Relaxed structures: TaPd3

In TaPd3, one Pd atom in 27 (site 1 of 2) was replaced by Er or Lu. All runs used one cell of 36 atoms, in which the atoms and the lattice relaxed.

TaPd3 (I4/mmm), relaxed in TM (VASP):
{"group": "I4/mmm", "cell": {"a": 3.888, "c": 7.978}, "sites": [["Pd", "2b", 0, 0, 0.5], ["Pd", "4d", 0, 0.5, 0.25], ["Ta", "2a", 0, 0, 0]]}

Lu substituting for Pd (site 1 of 2) in TaPd3 (I4/mmm), 1 in 27, relaxed in r2SCAN (VASP):
{"group": "I4/mmm", "cell": {"a": 11.805, "c": 8.019}, "sites": [["Lu", "2b", 0, 0, 0.5], ["Pd", "4d", 0, 0.5, 0.25], ["Pd", "8h", 0.1646, 0.1646, 0], ["Pd", "8j", 0, 0.3314, 0.5], ["Pd", "16k", 0.1659, 0.3341, 0.25], ["Pd", "16n", 0, 0.1671, 0.2501], ["Ta", "2a", 0, 0, 0], ["Ta", "8h", 0.1779, 0.1779, 0.5], ["Ta", "8i", 0, 0.3373, 0]]}

Lu substituting for Pd (site 1 of 2) in TaPd3 (I4/mmm), 1 in 27, relaxed in PBEsol (VASP):
{"group": "I4/mmm", "cell": {"a": 11.716, "c": 7.962}, "sites": [["Lu", "2b", 0, 0, 0.5], ["Pd", "4d", 0, 0.5, 0.25], ["Pd", "8h", 0.1649, 0.1649, 0], ["Pd", "8j", 0, 0.3315, 0.5], ["Pd", "16k", 0.1659, 0.3341, 0.25], ["Pd", "16n", 0, 0.1672, 0.2493], ["Ta", "2a", 0, 0, 0], ["Ta", "8h", 0.1768, 0.1768, 0.5], ["Ta", "8i", 0, 0.3369, 0]]}

Lu substituting for Pd (site 1 of 2) in TaPd3 (I4/mmm), 1 in 27, relaxed in TM (VASP):
{"group": "I4/mmm", "cell": {"a": 11.755, "c": 7.986}, "sites": [["Lu", "2b", 0, 0, 0.5], ["Pd", "4d", 0, 0.5, 0.25], ["Pd", "8h", 0.1648, 0.1648, 0], ["Pd", "8j", 0, 0.3316, 0.5], ["Pd", "16k", 0.166, 0.334, 0.25], ["Pd", "16n", 0, 0.1672, 0.2495], ["Ta", "2a", 0, 0, 0], ["Ta", "8h", 0.1768, 0.1768, 0.5], ["Ta", "8i", 0, 0.3368, 0]]}
